Tetragonal Ge9C from first principles

This crystal was built from Ge9Si (I-4; itself made from Ge by substitution) by replacing Si by C.

Method
We optimised the atoms and lattice with plane-wave HSE06 in VASP, keeping the symmetry. We then ran LAK (VASP) on the result. For comparison we relaxed it with r2SCAN (VASP) and OFR2 (VASP).

Computing times, on virtual CPUs of a shared Intel Xeon server
Method | k-points | One run
HSE06 (VASP) | 3×3×3 | 18 min on 16 CPUs
r2SCAN (VASP) | 6×6×6 | 3.5 min on 6 CPUs
LAK (VASP) | 6×6×6 | 12 min on 2 CPUs
OFR2 (VASP) | 6×6×6 | 2.5 min on 4 CPUs
M06-2X (VASP) | 4×4×4 | 50 min on 16 CPUs
One run is the wall time to compute the 10-atom cell from scratch, at fixed geometry with those k-points, plus any analysis of its bands, orbitals and charges, which differs between methods. Semilocal runs correct the energies, forces and stresses of HSE06 (VASP) for a coarse k-mesh, and a single run's time leaves them out.

The formation energy's elemental references include diamond-cubic C. OFR2 is an orbital-free form of r2SCAN, made for metals, which takes the density's Laplacian in place of the kinetic energy density. OFR2 typically makes a semiconductor's gap 1.0 eV too narrow. The HSE06 k-mesh is coarse, which can put its gap about 0.05 eV off. A review of the runs doubts the band gap from HSE06 (VASP), as a threshold in the analysis may have set a very small gap to zero, or decided whether a gap counts as direct.

Properties
Band gap (eV): HSE06 gives 1.17, r2SCAN gives 0.64, LAK gives 1.03, OFR2 gives 0.52
Formation energy (eV/atom): HSE06 gives 0.178, r2SCAN gives 0.167, OFR2 gives 0.151
Volume per atom (Å³): HSE06 gives 20.16, r2SCAN gives 20.16, OFR2 gives 19.96
Harmonic-mean electron mass (m_e): r2SCAN gives 0.038
Harmonic-mean hole mass (m_e): r2SCAN gives 0.09

In HSE06 the gap is direct; the valence edge is mainly Ge p; the conduction edge is mainly Ge s. M06-2X typically makes a semiconductor's gap 2.3 eV too wide. The hybrid M06-2X in the program VASP disagrees on the band gap, giving 3.07 eV. The tight-binding model GFN1-xTB disagrees on the band gap, giving 0.00 eV.

Stability
In HSE06 it is unstable against its elements.

Structure
Tetragonal, I-4 (No. 82), with a = 8.593 Å, c = 5.462 Å
C 2b (0, 0, 1/2)
Ge 8g (0.102, 0.710, 0.001), 8g (0.415, 0.324, 0.209), 2c (0, 1/2, 1/4)